Computed properties of Mg3HfZr2N6 (C2/m)

This crystal was built from MgHfN2 (R-3m) by replacing 66.7% of the Hf by Zr in an ordered pattern.

The geometry is from r2SCAN (VASP, 520 eV cutoff) under symmetry constraints. Single-point runs followed with the hybrid HSE06 (Quantum ESPRESSO). Values from PBEsol (VASP) follow a separate relaxation.

Computing times, on virtual CPUs of a shared Intel Xeon server
Method | k-points | One run
r2SCAN (VASP) | 5×6×6 | not given
PBEsol (VASP) | 5×6×6 | not given
HSE06 (Quantum ESPRESSO) | 3×3×3 | 7.9 min on 16 CPUs
One run is the wall time to compute the 12-atom cell from scratch, at fixed geometry with those k-points, plus any analysis of its bands, orbitals and charges, which differs between methods.

The HSE06 k-mesh misses a band edge, which was reached by a step of 0.55 eV along the r2SCAN bands. A static permittivity above about 25 can be sensitive to the pseudopotential for Hf. Programs then differ by 10 to 40%, and two that agree can share an error.

The crystal is monoclinic (C2/m). Its primitive cell in fractional coordinates:
a, b, c = 5.439, 5.541, 5.541 Å; α, β, γ = 60°, 109.86°, 99.78°
N 0.2623 0 0.7512
N 0.2616 0.3305 0.0901
N 0.2616 0.6695 0.4205
N 0.7384 0.6695 0.9099
N 0.7377 0 0.2488
N 0.7384 0.3305 0.5795
Mg 0 0 0
Mg 0 0.3324 0.3338
Mg 0 0.6676 0.6662
Zr 0.5 0.3333 0.8333
Zr 0.5 0.6667 0.1667
Hf 0.5 0 0.5

Property | r2SCAN | HSE06 | PBEsol
Band gap (eV) | 1.49 | 2.10 | 1.03
Formation energy (eV/atom) | −1.688 | n/a | −1.565
Volume per atom (Å³) | 11.34 | n/a | 11.22
Mean static permittivity | n/a | n/a | 45.7
Bulk modulus (GPa) | 195 | n/a | 191
Harmonic-mean hole mass (m_e) | 0.50 | n/a | 0.48

In r2SCAN the gap is indirect; the valence edge is mainly N p; the conduction edge is mainly Zr d and Hf d.

At 0 K, PBEsol finds no imaginary vibration at the zone centre.